Relaxed structures from a DFT study of interstitial Pd in TiO2 (P42/mnm)

They can include metastable forms and reference structures, such as a clean host or a free molecule. Learned potentials proposed many of the starting structures, and made any amorphous part.

A periodic cell (O52PdTi26, charge +2), relaxed in r2SCAN:
79
Lattice="9.1927 0 -2.9531 0 4.5963 -8.8593 4.5963 9.1927 0" pbc="T T T"
Ti 6.888 6.99 -10.371
O 10.146 12.883 -10.389
O 8.244 5.503 -10.272
O 10.113 8.344 -10.314
O 8.276 10.044 -10.347
Ti 11.505 11.394 -10.285
Pd 2.3 4.599 -8.854
Ti 4.939 4.57 -8.882
Ti 9.259 4.588 -8.87
O 10.611 5.993 -8.88
O 1.191 6.201 -8.867
O 7.814 7.808 -8.857
Ti 4.602 9.194 -8.857
O 5.983 10.598 -8.863
O 6.054 6.029 -8.84
O 3.216 7.788 -8.844
Ti 9.192 9.2 -8.812
O 10.577 10.598 -8.829
O 7.999 12.188 -8.841
O 12.347 12.389 -8.843
O 3.627 5.433 -7.508
O 8.292 5.504 -7.357
Ti 6.985 6.915 -7.364
O 5.519 8.308 -7.383
O 10.109 8.298 -7.379
O 8.264 10.041 -7.355
O 3.704 10.077 -7.359
O 12.927 10.088 -7.353
Ti 11.589 11.476 -7.371
O 5.564 3.734 -7.33
Ti 11.505 6.91 -7.326
Ti 2.269 7.029 -7.317
Ti 6.866 11.402 -7.348
O 5.352 12.781 -7.31
O 3.171 3.207 -5.929
O 7.813 3.186 -5.883
Ti 4.568 4.581 -5.913
Ti 9.153 4.577 -5.925
O 5.956 6.025 -5.912
O 10.587 6.001 -5.921
O 3.222 7.797 -5.893
O 7.806 7.793 -5.874
Ti 4.657 9.14 -5.902
Ti 9.239 9.211 -5.874
O 6.016 10.549 -5.871
O 10.575 10.607 -5.918
Ti 6.887 6.875 -4.47
O 12.82 10.06 -4.474
Ti 2.302 2.302 -4.417
Ti 6.792 2.316 -4.432
O 0.89 3.678 -4.412
O 5.459 3.706 -4.446
O 10.128 3.747 -4.445
O 3.692 5.506 -4.441
O 8.28 5.492 -4.419
Ti 11.406 6.875 -4.423
O 5.502 8.282 -4.403
O 10.101 8.287 -4.442
O 8.31 10.113 -4.433
O 6.045 1.404 -2.956
O 3.181 3.237 -2.971
O 7.812 3.192 -2.97
Ti 9.197 4.588 -2.989
O 5.974 5.991 -2.952
O 12.34 7.761 -2.955
O 1.43 1.388 -2.918
Ti 4.538 4.655 -2.945
O 10.577 5.98 -2.939
O 3.237 7.762 -2.933
O 7.777 7.799 -2.922
Ti 4.628 9.205 -2.944
Ti 9.127 9.199 -2.936
Ti 13.445 9.224 -2.932
O 3.853 1.006 -1.533
Ti 2.333 2.387 -1.485
O 5.494 3.712 -1.483
O 3.678 5.483 -1.462
Ti 6.933 6.762 -1.525
O 5.565 8.36 -1.337

A periodic cell (O52PdTi26, charge +4), relaxed in r2SCAN:
79
Lattice="9.1927 0 -2.9531 0 4.5963 -8.8593 4.5963 9.1927 0" pbc="T T T"
Ti 6.887 7 -10.368
O 10.179 12.909 -10.395
O 8.215 5.477 -10.261
O 10.124 8.353 -10.328
O 8.266 10.032 -10.333
Ti 11.502 11.389 -10.294
Ti 5 4.542 -8.859
O 10.608 6.024 -8.876
O 1.199 6.192 -8.855
O 3.225 7.781 -8.854
O 7.827 7.806 -8.861
Ti 4.594 9.192 -8.852
O 5.974 10.607 -8.853
O 8 12.192 -8.852
O 12.447 12.356 -8.875
Pd 2.302 4.595 -8.849
Ti 9.27 4.649 -8.829
O 6.017 6.052 -8.849
Ti 9.23 9.145 -8.817
O 10.579 10.617 -8.828
O 1.014 3.8 -7.526
O 3.588 5.394 -7.527
O 8.308 5.501 -7.414
Ti 6.934 6.95 -7.366
O 5.535 8.327 -7.381
O 10.128 8.3 -7.369
O 8.283 10.021 -7.355
O 3.692 10.052 -7.364
O 12.92 10.074 -7.351
Ti 11.593 11.484 -7.382
O 5.595 3.725 -7.315
Ti 2.284 7.069 -7.325
Ti 6.931 11.301 -7.345
O 3.195 3.172 -5.927
O 7.811 3.191 -5.882
Ti 4.559 4.559 -5.887
Ti 9.12 4.585 -5.937
O 5.949 6.033 -5.935
O 10.572 6.018 -5.91
O 3.246 7.783 -5.888
O 7.816 7.773 -5.888
Ti 4.632 9.149 -5.9
Ti 9.269 9.204 -5.863
O 5.973 10.605 -5.887
O 10.578 10.598 -5.916
Ti 6.873 6.898 -4.482
O 12.794 10.064 -4.481
Ti 2.305 2.304 -4.428
Ti 6.792 2.304 -4.417
O 0.914 3.708 -4.422
O 5.468 3.718 -4.448
O 10.109 3.768 -4.447
O 3.681 5.483 -4.441
O 8.261 5.49 -4.43
Ti 11.457 6.846 -4.442
Ti 2.32 6.886 -4.369
O 5.517 8.308 -4.403
O 10.077 8.292 -4.381
O 8.282 10.079 -4.418
O 3.226 3.185 -2.958
O 7.811 3.172 -2.974
Ti 9.167 4.65 -2.985
O 5.951 6.006 -2.958
Ti 9.117 9.141 -2.962
Ti 4.634 9.234 -2.96
O 1.403 1.422 -2.916
O 5.944 1.437 -2.921
Ti 4.563 4.64 -2.942
O 10.565 5.984 -2.937
O 12.374 7.738 -2.949
O 3.243 7.757 -2.91
O 7.783 7.768 -2.923
Ti 13.393 9.247 -2.937
Ti 2.263 2.485 -1.51
O 5.508 3.741 -1.48
O 3.661 5.466 -1.463
Ti 6.913 6.722 -1.525
O 3.588 0.796 -1.314
O 5.61 8.397 -1.32

A periodic cell (O52PdTi26), relaxed in r2SCAN:
79
Lattice="9.1927 0 -2.9531 0 4.5963 -8.8593 4.5963 9.1927 0" pbc="T T T"
Ti 6.905 6.951 -10.358
O 8.256 10.022 -10.374
O 10.155 12.921 -10.377
O 8.283 5.502 -10.334
O 10.112 8.345 -10.32
Ti 11.469 11.451 -10.332
Ti 4.787 4.606 -8.888
Ti 9.16 4.594 -8.86
O 6.059 6.002 -8.874
O 10.58 6.017 -8.856
O 1.201 6.214 -8.944
O 3.203 7.806 -8.868
O 7.812 7.801 -8.857
Ti 4.587 9.192 -8.864
O 5.992 10.586 -8.859
O 10.567 10.604 -8.864
O 8.02 12.146 -8.948
Ti 9.191 9.191 -8.848
O 12.333 12.406 -8.839
Pd 2.318 4.573 -8.193
O 5.504 3.699 -7.37
O 8.284 5.503 -7.377
Ti 6.933 6.921 -7.357
Ti 2.292 7.007 -7.366
O 5.495 8.286 -7.388
O 10.095 8.302 -7.386
O 8.283 10.038 -7.355
O 3.707 10.103 -7.38
O 12.89 10.099 -7.398
Ti 6.911 11.362 -7.36
Ti 11.542 11.462 -7.381
O 3.897 5.687 -7.289
O 5.292 12.713 -7.296
O 3.217 3.175 -5.884
O 7.795 3.196 -5.909
Ti 4.634 4.604 -5.917
Ti 9.174 4.583 -5.914
O 6.051 5.986 -5.884
O 10.575 6.003 -5.925
O 3.176 7.846 -5.885
O 7.804 7.797 -5.898
Ti 4.612 9.185 -5.9
Ti 9.242 9.168 -5.877
O 6.025 10.538 -5.875
O 10.574 10.601 -5.91
O 10.117 3.754 -4.473
Ti 11.466 6.888 -4.464
O 12.83 10.062 -4.468
Ti 2.317 2.343 -4.433
Ti 6.85 2.295 -4.431
O 0.89 3.69 -4.432
O 5.514 3.712 -4.41
O 3.704 5.503 -4.432
O 8.299 5.503 -4.425
Ti 2.301 6.872 -4.437
Ti 6.889 6.885 -4.423
O 5.49 8.276 -4.43
O 10.094 8.285 -4.425
O 8.304 10.093 -4.427
O 6.007 1.422 -2.952
O 3.199 3.219 -2.97
O 7.825 3.175 -2.976
Ti 4.594 4.619 -2.958
Ti 9.184 4.613 -2.972
O 5.998 5.985 -2.966
O 3.18 7.781 -2.958
O 12.348 7.781 -2.977
Ti 13.619 9.178 -2.973
O 1.404 1.388 -2.947
O 10.581 5.988 -2.945
O 7.796 7.8 -2.94
Ti 4.629 9.176 -2.94
Ti 9.134 9.227 -2.946
O 3.748 0.93 -1.493
Ti 2.267 2.324 -1.491
O 5.507 3.707 -1.476
O 3.692 5.495 -1.474
Ti 6.921 6.874 -1.474
O 5.443 8.266 -1.508

A periodic cell (O52PdTi26, charge +1, atomic moments summing to 1 μB), relaxed in r2SCAN:
79
Lattice="9.1927 0 -2.9531 0 4.5963 -8.8593 4.5963 9.1927 0" pbc="T T T"
Ti 6.896 6.985 -10.355
O 8.265 10.028 -10.357
O 10.146 12.894 -10.371
O 8.245 5.494 -10.287
O 10.121 8.352 -10.306
Ti 11.491 11.404 -10.301
Pd 2.306 4.587 -8.861
Ti 9.242 4.58 -8.874
O 10.609 5.986 -8.891
O 1.171 6.239 -8.87
O 7.815 7.805 -8.858
Ti 4.597 9.197 -8.851
O 5.983 10.599 -8.856
Ti 4.927 4.562 -8.837
O 6.058 6.018 -8.843
O 3.214 7.792 -8.85
Ti 9.183 9.207 -8.821
O 10.568 10.605 -8.837
O 8.038 12.132 -8.836
O 12.353 12.388 -8.847
O 3.754 5.509 -7.402
O 8.295 5.507 -7.367
Ti 11.488 6.918 -7.358
O 5.514 8.302 -7.385
O 10.098 8.295 -7.385
O 3.702 10.084 -7.367
O 12.908 10.084 -7.388
Ti 6.882 11.427 -7.368
Ti 11.599 11.453 -7.373
O 5.57 3.723 -7.318
Ti 6.976 6.912 -7.346
Ti 2.265 6.997 -7.349
O 8.265 10.027 -7.342
O 5.374 12.793 -7.325
O 3.178 3.208 -5.921
O 7.814 3.187 -5.89
Ti 4.552 4.616 -5.918
Ti 9.159 4.578 -5.924
O 6.002 6.021 -5.893
O 10.582 6 -5.922
O 3.203 7.804 -5.899
O 7.811 7.791 -5.872
Ti 4.646 9.146 -5.898
Ti 9.231 9.215 -5.873
O 6.018 10.554 -5.877
O 10.577 10.603 -5.912
O 10.124 3.759 -4.456
O 12.821 10.069 -4.478
Ti 2.297 2.297 -4.426
Ti 6.789 2.337 -4.43
O 0.89 3.678 -4.419
O 5.48 3.709 -4.412
O 3.696 5.513 -4.431
O 8.29 5.495 -4.416
Ti 6.897 6.873 -4.441
Ti 11.415 6.884 -4.447
O 5.5 8.277 -4.414
O 10.094 8.284 -4.429
O 8.308 10.111 -4.425
O 6.037 1.406 -2.953
O 3.178 3.237 -2.97
O 7.819 3.183 -2.964
Ti 9.206 4.585 -2.981
O 3.189 7.77 -2.951
O 12.333 7.774 -2.951
Ti 13.469 9.228 -2.958
O 1.42 1.389 -2.924
Ti 4.548 4.642 -2.944
O 5.993 5.982 -2.948
O 10.575 5.983 -2.938
O 7.784 7.805 -2.908
Ti 4.638 9.175 -2.926
Ti 9.152 9.213 -2.921
O 3.819 1.001 -1.519
Ti 2.321 2.371 -1.484
O 5.496 3.708 -1.478
O 3.683 5.492 -1.459
Ti 6.932 6.793 -1.503
O 5.441 8.277 -1.451

A periodic cell (O52PdTi26, charge +3, atomic moments summing to 1 μB), relaxed in r2SCAN:
79
Lattice="9.1927 0 -2.9531 0 4.5963 -8.8593 4.5963 9.1927 0" pbc="T T T"
Ti 6.892 6.994 -10.37
O 10.169 12.904 -10.384
O 8.222 5.482 -10.275
O 10.125 8.346 -10.32
O 8.266 10.038 -10.341
Ti 11.497 11.393 -10.291
Pd 2.301 4.596 -8.851
Ti 4.972 4.564 -8.857
Ti 9.274 4.623 -8.858
O 10.608 6.009 -8.882
O 1.202 6.188 -8.857
O 3.221 7.784 -8.852
O 7.823 7.808 -8.861
Ti 4.596 9.193 -8.852
O 5.979 10.604 -8.853
O 12.42 12.361 -8.869
O 6.038 6.044 -8.847
Ti 9.219 9.162 -8.823
O 10.574 10.614 -8.828
O 7.996 12.196 -8.849
O 0.926 3.734 -7.457
O 3.657 5.446 -7.469
O 8.304 5.5 -7.403
Ti 6.953 6.943 -7.363
O 5.527 8.315 -7.381
O 10.114 8.299 -7.373
O 8.277 10.032 -7.353
O 3.696 10.062 -7.364
O 12.918 10.079 -7.361
Ti 11.597 11.477 -7.381
O 5.585 3.725 -7.32
Ti 2.294 7.044 -7.325
Ti 6.915 11.327 -7.341
O 3.187 3.187 -5.926
O 7.81 3.191 -5.885
Ti 4.556 4.583 -5.908
Ti 9.124 4.586 -5.937
O 5.971 6.027 -5.921
O 10.573 6.009 -5.915
O 3.227 7.797 -5.885
O 7.816 7.783 -5.884
Ti 4.632 9.149 -5.894
Ti 9.264 9.205 -5.859
O 5.989 10.585 -5.879
O 10.578 10.599 -5.915
Ti 6.879 6.894 -4.48
O 12.803 10.065 -4.477
Ti 2.303 2.303 -4.425
Ti 6.789 2.312 -4.421
O 0.904 3.698 -4.425
O 5.469 3.713 -4.439
O 10.115 3.757 -4.448
O 3.687 5.496 -4.439
O 8.273 5.492 -4.424
Ti 2.315 6.893 -4.371
Ti 11.438 6.852 -4.438
O 5.51 8.294 -4.405
O 10.084 8.291 -4.394
O 8.291 10.093 -4.418
O 3.209 3.206 -2.965
O 7.816 3.175 -2.973
Ti 9.176 4.63 -2.979
O 5.971 5.992 -2.961
O 1.412 1.41 -2.916
O 5.97 1.429 -2.93
Ti 4.566 4.64 -2.948
O 10.569 5.98 -2.937
O 12.353 7.745 -2.95
O 3.22 7.762 -2.925
O 7.782 7.781 -2.917
Ti 4.639 9.211 -2.941
Ti 9.111 9.166 -2.939
Ti 13.42 9.225 -2.942
Ti 2.282 2.46 -1.507
O 5.503 3.73 -1.479
O 3.672 5.476 -1.464
Ti 6.903 6.747 -1.523
O 3.676 0.862 -1.385
O 5.541 8.345 -1.379

A periodic cell (O52PdTi26), relaxed in r2SCAN:
79
Lattice="9.1927 0 -2.9531 0 4.5963 -8.8593 4.5963 9.1927 0" pbc="T T T"
O 8.308 10.087 -10.352
O 8.333 5.498 -10.337
Ti 6.919 6.841 -10.343
O 9.941 8.138 -10.257
Ti 11.537 11.587 -10.337
O 10.151 12.938 -10.327
Ti 4.647 4.59 -8.865
Ti 9.25 4.572 -8.86
O 1.42 5.993 -8.865
O 6.003 6.007 -8.868
O 3.502 7.494 -8.936
O 7.774 7.806 -8.852
Ti 4.851 9.205 -8.913
Ti 9.208 9.204 -8.874
O 6.092 10.604 -8.876
O 10.622 10.591 -8.881
O 7.85 12.388 -8.868
O 12.402 12.439 -8.842
Pd 2.401 9.107 -8.313
O 0.936 3.689 -7.391
O 5.532 3.693 -7.397
O 3.712 5.42 -7.357
O 8.326 5.501 -7.406
Ti 2.349 6.751 -7.362
Ti 6.991 6.873 -7.392
O 5.548 8.304 -7.371
O 10.114 8.278 -7.393
O 8.318 10.097 -7.379
O 12.928 10.099 -7.387
Ti 6.985 11.527 -7.361
Ti 11.528 11.469 -7.402
O 3.897 10.276 -7.282
O 3.243 3.192 -5.895
O 7.8 3.186 -5.925
Ti 4.676 4.571 -5.897
Ti 9.246 4.584 -5.9
O 1.46 5.942 -5.88
O 6.012 5.999 -5.921
O 10.636 5.98 -5.9
O 3.241 7.773 -5.906
O 7.832 7.788 -5.914
Ti 4.67 9.201 -5.929
Ti 9.202 9.174 -5.923
O 6.079 10.584 -5.889
O 10.61 10.587 -5.933
Ti 6.878 2.289 -4.482
O 10.048 3.644 -4.493
O 8.272 5.468 -4.47
Ti 11.484 6.931 -4.456
O 10.148 8.337 -4.474
Ti 2.315 2.275 -4.416
O 0.928 3.675 -4.436
O 5.533 3.686 -4.435
O 3.745 5.498 -4.444
Ti 2.348 6.942 -4.439
Ti 6.868 6.885 -4.44
O 5.541 8.302 -4.42
O 8.334 10.094 -4.434
O 12.919 10.086 -4.433
O 1.439 1.38 -2.966
O 6.017 1.389 -2.955
O 7.791 3.174 -2.985
Ti 4.566 4.632 -2.959
Ti 9.056 4.561 -2.986
O 6.043 6.015 -2.965
O 10.452 6.19 -3.011
O 3.229 7.811 -2.974
O 7.859 7.769 -2.986
O 12.431 7.799 -2.966
Ti 4.628 9.227 -2.969
Ti 9.205 9.209 -2.968
O 3.23 3.206 -2.938
O 3.691 0.818 -1.518
Ti 2.363 2.302 -1.466
O 5.598 3.725 -1.534
O 3.808 5.538 -1.512
Ti 6.944 6.954 -1.512
O 5.539 8.301 -1.48
Ti 0.027 0.005 -0.02

A periodic cell (O52PdTi26), relaxed in r2SCAN:
79
Lattice="9.1927 0 -2.9531 0 4.5963 -8.8593 4.5963 9.1927 0" pbc="T T T"
Ti 6.937 6.972 -10.36
O 8.285 10.06 -10.358
O 10.155 12.888 -10.358
O 8.254 5.477 -10.295
O 10.152 8.39 -10.293
Ti 11.521 11.417 -10.324
Ti 4.904 4.588 -8.853
Ti 9.244 4.558 -8.876
Pd 2.18 4.798 -8.929
O 10.617 5.973 -8.903
O 1.076 6.389 -8.869
O 3.228 7.788 -8.864
O 7.827 7.816 -8.865
Ti 4.614 9.179 -8.862
O 6.002 10.581 -8.857
O 7.92 12.262 -8.859
O 6.086 6.005 -8.846
Ti 9.223 9.211 -8.847
O 10.581 10.619 -8.844
O 12.368 12.391 -8.847
O 8.32 5.517 -7.38
Ti 2.284 6.933 -7.385
Ti 6.993 6.912 -7.353
O 5.523 8.286 -7.392
O 10.098 8.291 -7.395
O 3.714 10.08 -7.375
O 8.297 10.071 -7.352
O 12.909 10.084 -7.416
Ti 6.893 11.416 -7.358
Ti 11.596 11.454 -7.379
O 5.554 3.697 -7.345
O 3.855 5.575 -7.342
O 5.393 12.765 -7.309
O 3.187 3.216 -5.927
O 7.823 3.194 -5.901
Ti 4.569 4.608 -5.937
Ti 9.166 4.592 -5.91
O 6.059 6.002 -5.892
O 10.591 6.006 -5.931
O 3.209 7.803 -5.897
O 7.83 7.803 -5.884
Ti 4.628 9.129 -5.903
Ti 9.23 9.202 -5.892
O 6.035 10.544 -5.882
O 10.602 10.594 -5.913
O 10.151 3.799 -4.48
Ti 11.438 6.886 -4.466
O 12.851 10.063 -4.48
Ti 2.299 2.294 -4.424
Ti 6.81 2.322 -4.434
O 0.901 3.675 -4.416
O 5.514 3.7 -4.41
O 3.711 5.508 -4.431
O 8.314 5.507 -4.412
Ti 2.308 6.902 -4.439
Ti 6.891 6.872 -4.437
O 5.513 8.269 -4.434
O 10.115 8.289 -4.434
O 8.328 10.109 -4.43
O 6.055 1.407 -2.956
O 3.203 3.222 -2.985
O 7.842 3.189 -2.962
Ti 4.571 4.625 -2.957
Ti 9.223 4.604 -2.963
O 6.025 5.96 -2.971
O 3.167 7.781 -2.982
O 12.361 7.763 -2.958
Ti 13.545 9.208 -2.955
O 1.432 1.381 -2.935
O 10.593 5.994 -2.948
O 7.8 7.816 -2.911
Ti 4.62 9.158 -2.933
Ti 9.166 9.208 -2.931
O 5.382 8.161 -1.567
O 3.861 0.985 -1.501
Ti 2.303 2.376 -1.49
O 5.512 3.697 -1.481
O 3.706 5.49 -1.475
Ti 6.918 6.828 -1.497

A periodic cell (O128PdTi64, charge +2), relaxed in r2SCAN:
193
Lattice="-9.1927 -9.1927 0 9.1927 -9.1927 0 0 -9.1927 11.8124" pbc="T T T"
O -1.379 -15.198 0.001
Ti -4.609 -13.786 0.02
O -5.793 -10.792 0.008
O 7.717 -10.599 0
Pd -6.897 -9.192 -0.001
Ti 4.59 -9.203 0.011
Ti 8.863 -9.164 0.029
O 1.396 -7.791 -0.001
O 5.998 -7.8 0.005
O -5.988 -6.003 0.006
O -1.392 -5.976 0
O 3.203 -5.998 0
Ti -4.584 -4.595 -0.001
O -5.572 -8.354 1.34
O -0.961 -17.488 1.538
Ti -2.327 -16.037 1.479
Ti 2.27 -15.959 1.527
O -3.696 -14.679 1.472
O 0.916 -14.637 1.496
O -5.528 -12.937 1.495
O -0.906 -12.891 1.464
O 3.686 -12.901 1.475
Ti -6.938 -11.582 1.517
Ti -2.249 -11.515 1.478
Ti 2.297 -11.486 1.47
Ti 6.863 -11.534 1.526
O -8.444 -10.202 1.542
O -3.634 -10.06 1.51
O 0.898 -10.091 1.469
O 5.481 -10.103 1.479
O -0.901 -8.285 1.479
O 3.693 -8.294 1.472
Ti -2.252 -6.86 1.502
Ti 2.298 -6.892 1.471
O -3.692 -5.495 1.472
O 0.9 -5.494 1.475
O -0.905 -3.689 1.487
O 1.402 -16.996 2.924
O -1.399 -15.174 2.949
Ti 4.603 -13.79 2.942
O -3.202 -12.39 2.945
O -6.021 -10.585 2.922
O 3.194 -10.593 2.95
Ti 0.008 -9.194 2.938
Ti 4.6 -9.184 2.944
O -3.242 -7.775 2.929
O 1.397 -7.795 2.948
Ti 0.034 -18.426 2.971
O -3.213 -16.971 2.958
O 3.201 -15.194 2.96
Ti -4.595 -13.791 2.989
Ti -0.019 -13.759 2.989
O -7.773 -12.433 2.983
O 1.385 -12.376 2.953
O 5.978 -12.406 2.964
O -1.386 -10.604 2.955
O 7.745 -10.601 2.97
Ti -4.627 -9.203 2.968
O -1.398 -6.002 2.969
O 3.202 -6.002 2.955
Ti 0.004 -4.622 2.96
O 0.901 -19.297 4.446
O 3.688 -17.489 4.425
Ti -2.271 -16.101 4.417
O -3.695 -14.686 4.438
O 0.897 -14.686 4.42
O 5.486 -14.697 4.429
O -5.484 -12.878 4.432
O -0.903 -12.879 4.441
O 3.688 -12.893 4.421
O 8.291 -12.895 4.424
Ti -2.318 -11.496 4.419
Ti 2.295 -11.494 4.412
O -3.723 -10.093 4.399
O 0.902 -10.084 4.434
O 5.489 -10.094 4.427
O -0.912 -8.3 4.423
O 3.69 -8.296 4.425
Ti -2.335 -6.926 4.439
Ti 2.311 -6.898 4.414
O 0.892 -5.507 4.432
O -0.913 -17.491 4.454
Ti 2.276 -16.108 4.466
Ti -6.88 -11.486 4.464
Ti 6.908 -11.481 4.45
O -1.398 -19.793 5.911
Ti -0.019 -18.383 5.92
Ti 4.592 -18.389 5.928
O -3.202 -16.978 5.899
O 1.394 -16.989 5.909
O -6 -15.184 5.905
O -1.391 -15.182 5.903
O 3.19 -15.193 5.899
Ti -4.583 -13.789 5.919
Ti 0.002 -13.8 5.926
Ti 4.591 -13.778 5.884
Ti 9.175 -13.789 5.892
O -7.792 -12.394 5.905
O -3.189 -12.379 5.911
O 1.403 -12.385 5.911
O 5.984 -12.396 5.908
O -5.99 -10.592 5.909
O -1.406 -10.572 5.896
O 3.2 -10.588 5.903
Ti 0.001 -9.189 5.881
Ti 4.613 -9.195 5.889
O -3.193 -7.813 5.913
O 1.391 -7.793 5.902
O -1.41 -6.006 5.899
Ti -6.912 -16.092 7.347
Ti 2.316 -11.472 7.345
O -0.905 -22.085 7.373
Ti -2.328 -20.67 7.394
Ti 2.283 -20.681 7.397
O -3.687 -19.28 7.357
O 0.903 -19.282 7.385
O -5.5 -17.474 7.365
O -0.896 -17.485 7.383
O 3.692 -17.494 7.377
Ti -2.315 -16.098 7.36
Ti 2.298 -16.084 7.399
Ti 6.911 -16.081 7.391
O -8.307 -14.7 7.378
O -3.698 -14.684 7.387
O 0.905 -14.685 7.389
O 5.496 -14.699 7.369
O -5.491 -12.878 7.378
O -0.893 -12.881 7.382
O 3.696 -12.892 7.39
Ti -2.265 -11.459 7.371
O -3.688 -10.085 7.388
O 0.905 -10.089 7.386
O -0.877 -8.292 7.412
Ti -0.004 -22.98 8.822
Ti -4.635 -18.347 8.839
O -3.152 -16.977 8.84
O -1.385 -15.172 8.846
O -6.019 -15.146 8.828
Ti 4.612 -13.819 8.822
O -3.202 -12.383 8.842
Ti 0.028 -9.182 8.84
O -3.2 -21.597 8.862
O 1.392 -21.576 8.855
O -1.386 -19.8 8.853
O 3.197 -19.784 8.863
Ti -0.007 -18.394 8.865
Ti 4.585 -18.383 8.871
O -7.771 -16.994 8.889
O 1.4 -16.985 8.861
O 5.98 -16.974 8.855
O 3.209 -15.202 8.857
O 7.796 -15.188 8.866
Ti -4.602 -13.764 8.85
Ti -0.01 -13.787 8.868
O 1.391 -12.383 8.85
O -1.358 -10.61 8.882
O 3.191 -10.581 8.886
O 0.929 -23.834 10.315
O -0.903 -22.091 10.338
O 3.693 -22.085 10.336
Ti -2.271 -20.735 10.332
Ti 2.295 -20.687 10.34
O -3.638 -19.284 10.273
O 0.9 -19.284 10.338
O 5.494 -19.294 10.331
O -0.888 -17.475 10.331
O 3.696 -17.486 10.341
O 8.227 -17.518 10.3
O -5.346 -17.378 10.271
Ti 2.297 -16.093 10.341
Ti 6.841 -16.063 10.332
Ti -6.854 -15.996 10.296
Ti -2.269 -16.045 10.284
O -3.694 -14.696 10.324
O 0.907 -14.676 10.336
O 5.499 -14.688 10.346
O -0.907 -12.89 10.339
O 3.677 -12.94 10.316
Ti 2.322 -11.62 10.285
Ti -2.347 -11.525 10.308
O 0.971 -10.031 10.471
O 1.192 -25.978 11.803
Ti 0.01 -22.986 11.793
O -3.22 -21.573 11.81
O 1.391 -21.58 11.811
O -1.404 -19.778 11.806
O 3.197 -19.787 11.81
Ti -4.271 -18.413 11.779
Ti 0.003 -18.376 11.799
O -3.124 -16.979 11.811
Ti -0.015 -13.791 11.811
O -3.207 -12.41 11.81
O 1.389 -12.383 11.805
